Relaxed structures: BaNiF4

A uniaxial stress strained BaNiF4 along [100]. Positive strain is tensile. The atoms and the rest of the lattice relaxed, so that the only stress is the imposed one.

BaNiF4 (Cmc21), spin-polarized, relaxed in PBEsol (VASP):
{"group": "Cmc2_1", "cell": {"a": 4.136, "b": 14.367, "c": 5.76}, "sites": [["Ba", "4a", 0, 0.3553, 0.0417], ["F", "4a", 0, 0.0287, 0.6795], ["F", "4a", 0, 0.1665, 0.2733], ["F", "4a", 0, 0.1995, 0.8036], ["F", "4a", 0, 0.4232, 0.4922], ["Ni", "4a", 0, 0.0876, 0]]}

BaNiF4 (Cmc21), -1.5% uniaxial strain along [100], spin-polarized, relaxed in PBEsol (VASP):
{"group": "Cmc2_1", "cell": {"a": 4.074, "b": 14.414, "c": 5.819}, "sites": [["Ba", "4a", 0, 0.3548, 0.0437], ["F", "4a", 0, 0.0291, 0.6793], ["F", "4a", 0, 0.1651, 0.2718], ["F", "4a", 0, 0.1993, 0.8072], ["F", "4a", 0, 0.4246, 0.4884], ["Ni", "4a", 0, 0.0869, 0]]}

BaNiF4 (Cmc21), -0.75% uniaxial strain along [100], spin-polarized, relaxed in PBEsol (VASP):
{"group": "Cmc2_1", "cell": {"a": 4.105, "b": 14.392, "c": 5.788}, "sites": [["Ba", "4a", 0, 0.3551, 0.0426], ["F", "4a", 0, 0.0288, 0.6794], ["F", "4a", 0, 0.1659, 0.2725], ["F", "4a", 0, 0.1994, 0.8053], ["F", "4a", 0, 0.4238, 0.4905], ["Ni", "4a", 0, 0.0873, 0]]}

BaNiF4 (Cmc21), +0.75% uniaxial strain along [100], spin-polarized, relaxed in PBEsol (VASP):
{"group": "Cmc2_1", "cell": {"a": 4.167, "b": 14.344, "c": 5.731}, "sites": [["Ba", "4a", 0, 0.3554, 0.0408], ["F", "4a", 0, 0.0285, 0.6795], ["F", "4a", 0, 0.1671, 0.274], ["F", "4a", 0, 0.1996, 0.802], ["F", "4a", 0, 0.4226, 0.4939], ["Ni", "4a", 0, 0.0879, 0.0001]]}

BaNiF4 (Cmc21), +1.5% uniaxial strain along [100], spin-polarized, relaxed in PBEsol (VASP):
{"group": "Cmc2_1", "cell": {"a": 4.198, "b": 14.324, "c": 5.703}, "sites": [["Ba", "4a", 0, 0.3556, 0.0398], ["F", "4a", 0, 0.0283, 0.6795], ["F", "4a", 0, 0.1678, 0.2747], ["F", "4a", 0, 0.1996, 0.8004], ["F", "4a", 0, 0.422, 0.4957], ["Ni", "4a", 0, 0.0883, 0.0002]]}

BaNiF4 (Cmc21), +1.5% uniaxial strain along [100], other dimensions held, spin-polarized, relaxed in PBEsol (VASP):
{"group": "Cmc2_1", "cell": {"a": 4.198, "b": 14.367, "c": 5.759}, "sites": [["Ba", "4a", 0, 0.3552, 0.0418], ["F", "4a", 0, 0.0288, 0.6789], ["F", "4a", 0, 0.1658, 0.2746], ["F", "4a", 0, 0.1993, 0.8035], ["F", "4a", 0, 0.4228, 0.4917], ["Ni", "4a", 0, 0.0875, 0.9999]]}
